Crystal record: Hf3Mn2Ga3 (P63/mcm)

The starting structure is that of Hf3Ti2Ga3 (P63/mcm), with Ti replaced by Mn.

Method
VASP relaxed the atoms and the lattice in PBE, with PBE PAW potentials (Mn_pv, Ga_d, Hf_pv), a 520 eV cutoff, Gaussian smearing of 0.1 eV and 4×4×5 k-points along the computed cell's own vectors. The spins are collinear and spin–orbit coupling is left out, so no moment has an orbital part. An atom's moment is the part within a sphere round it, so the atoms' moments needn't add up to the cell's. In a test, such moments on V to Ni lay typically 0.2 to 0.4 μB from measured ordered moments. In a test, a search of spin orders like the one below ended with antiparallel spins for three in four known antiferromagnets, and with parallel ones for seven in eight ferromagnets.

Computing times, on virtual CPUs of a shared Intel Xeon server
Method | k-points | Work | Runs | Total CPU time
PBE (VASP) | 4×4×5 | 1 cell of 16 atoms, relaxed | 6 | 2.1 h
A total includes any relaxation, mostly from another method's geometry, and further runs for band edges, spin states, other properties or references, whose cells and meshes can differ.

The PBE formation energy is against the pure elements, each relaxed by the same method, and has no fitted corrections. In a test on known compounds, such values lay typically 0.05 eV per atom from measured enthalpies, and over 0.18 in one case of ten. It doesn't show whether the crystal is stable against other compounds.

Structure
The crystal is hexagonal, P63/mcm (No. 193), with a = 7.741 Å, c = 5.220 Å. These and the sites are of the conventional cell, and the computed one has 16 atoms.

Element | Site | Position | Spin moment in PBE (μB)
Mn | 4d | 1/3, 2/3, 0 | 2.71
Ga | 6g | 0, 0.5947, 1/4 | −0.09
Hf | 6g | 0, 0.2433, 1/4 | −0.20

Results
Property | Method and value
Net spin moment of the 16-atom cell | PBE gives 8.81 μB
Formation energy | PBE gives −0.333 eV/atom
Volume | PBE gives 16.93 Å³ per atom

In PBE the state given has parallel spins, and no gap or one of under 0.1 eV. Its spins started with sizes of 4 μB on Mn. The crystal was first relaxed from a start with parallel spins, and two other patterns of signs were then tried at that geometry. The first state is the one given. The nearest other had antiparallel spins that cancel, and lay 75 meV per atom of Mn above it. An order that wasn't tried may lie lower. The relaxation kept the symmetry of the atoms and their starting spins. Any distortions of under 0.02 Å were then averaged out.